Relaxed structures: HgZnO2

The amount of N in HgZnO2 was varied, by putting it in place of one O atom (4-fold site) in cells of 28, 16 and 8 atoms. In each cell the atoms and the lattice relaxed.

HgZnO2 (R3m), relaxed in PBEsol (Quantum ESPRESSO):
{"group": "R3m", "cell": {"a": 3.321, "c": 17.792}, "sites": [["Hg", "3a", 0, 0, 0.5088], ["O", "3a", 0, 0, 0.1082], ["O", "3a", 0, 0, 0.632], ["Zn", "3a", 0, 0, 0.001]]}

N substituting for O (4-fold site) in HgZnO2 (R3m), 7.14% N, spin-polarized, relaxed in PBEsol (Quantum ESPRESSO):
{"group": "R3", "cell": {"a": 8.775, "c": 17.76}, "sites": [["Hg", "3a", 0, 0, 0.8023], ["Hg", "9b", 0.0626, 0.2444, 0.4608], ["Hg", "9b", 0.1458, 0.7148, 0.7936], ["N", "3a", 0, 0, 0.9197], ["O", "3a", 0, 0, 0.3944], ["O", "9b", 0.0454, 0.2374, 0.5838], ["O", "9b", 0.0519, 0.2471, 0.0615], ["O", "9b", 0.1438, 0.7141, 0.9175], ["O", "9b", 0.1447, 0.707, 0.3929], ["Zn", "3a", 0, 0, 0.2866], ["Zn", "9b", 0.047, 0.2332, 0.9534], ["Zn", "9b", 0.1421, 0.7131, 0.2855]]}

N substituting for O (4-fold site) in HgZnO2 (R3m), 12.5% N, relaxed in PBEsol (Quantum ESPRESSO):
{"group": "R3m", "cell": {"a": 6.62, "c": 17.76}, "sites": [["Hg", "3a", 0, 0, 0.0187], ["Hg", "9b", 0.004, 0.502, 0.0067], ["N", "3a", 0, 0, 0.1354], ["O", "3a", 0, 0, 0.6075], ["O", "9b", 0.0168, 0.5084, 0.6083], ["O", "9b", 0.1674, 0.3348, 0.4639], ["Zn", "3a", 0, 0, 0.4996], ["Zn", "9b", 0.1682, 0.3365, 0.8341]]}

N substituting for O (4-fold site) in HgZnO2 (R3m), 25% N, relaxed in PBEsol (Quantum ESPRESSO):
8
Lattice="-3.2852 0 0 -1.6426 -2.845 0 1.6426 -0.9483 11.9232" pbc="T T T"
Zn -1.643 -2.845 0.01
N -1.643 -0.948 0.645
Hg -1.643 -0.948 2.745
O -3.285 -1.897 4.029
Zn -3.285 -1.897 5.923
O -1.643 -2.845 6.603
Hg -1.643 -2.845 8.784
O -1.643 -0.948 10.012
